Relaxed structures: PdNiGe2

Biaxial strain was applied to PdNiGe2 in the (001) plane. Positive strain is tensile. Indices refer to the conventional cell of the ordered crystal (P21/m). The atoms and the rest of the lattice relaxed, so that the only stress is the imposed one.

PdNiGe2 (P21/m), -1% biaxial strain in the (001) plane, relaxed in PBE (VASP):
{"group": "P2_1/m", "cell": {"a": 5.55, "b": 3.522, "c": 6.176, "beta": 90.34}, "sites": [["Ge", "2e", 0.1711, 0.25, 0.4148], ["Ge", "2e", 0.2905, 0.75, 0.9216], ["Ni", "2e", 0.0063, 0.25, 0.8075], ["Pd", "2e", 0.4981, 0.75, 0.3054]]}

PdNiGe2 (P21/m), -0.5% biaxial strain in the (001) plane, relaxed in PBE (VASP):
{"group": "P2_1/m", "cell": {"a": 5.578, "b": 3.539, "c": 6.137, "beta": 90.31}, "sites": [["Ge", "2e", 0.1712, 0.25, 0.4138], ["Ge", "2e", 0.2904, 0.75, 0.9202], ["Ni", "2e", 0.0064, 0.25, 0.808], ["Pd", "2e", 0.4979, 0.75, 0.3055]]}

PdNiGe2 (P21/m), +0.5% biaxial strain in the (001) plane, relaxed in PBE (VASP):
{"group": "P2_1/m", "cell": {"a": 5.634, "b": 3.575, "c": 6.062, "beta": 90.26}, "sites": [["Ge", "2e", 0.1714, 0.25, 0.4118], ["Ge", "2e", 0.29, 0.75, 0.9174], ["Ni", "2e", 0.0067, 0.25, 0.809], ["Pd", "2e", 0.4977, 0.75, 0.3056]]}

PdNiGe2 (P21/m), +1% biaxial strain in the (001) plane, relaxed in PBE (VASP):
{"group": "P2_1/m", "cell": {"a": 5.662, "b": 3.593, "c": 6.026, "beta": 90.24}, "sites": [["Ge", "2e", 0.1716, 0.25, 0.4108], ["Ge", "2e", 0.2897, 0.75, 0.9159], ["Ni", "2e", 0.0068, 0.25, 0.8095], ["Pd", "2e", 0.4977, 0.75, 0.3056]]}

PdNiGe2 (P21/m), +1% biaxial strain in the (001) plane, other dimensions held, relaxed in PBE (VASP):
{"group": "P2_1/m", "cell": {"a": 5.662, "b": 3.593, "c": 6.099, "beta": 90.29}, "sites": [["Ge", "2e", 0.1725, 0.25, 0.412], ["Ge", "2e", 0.2889, 0.75, 0.9174], ["Ni", "2e", 0.0058, 0.25, 0.8081], ["Pd", "2e", 0.4987, 0.75, 0.3049]]}
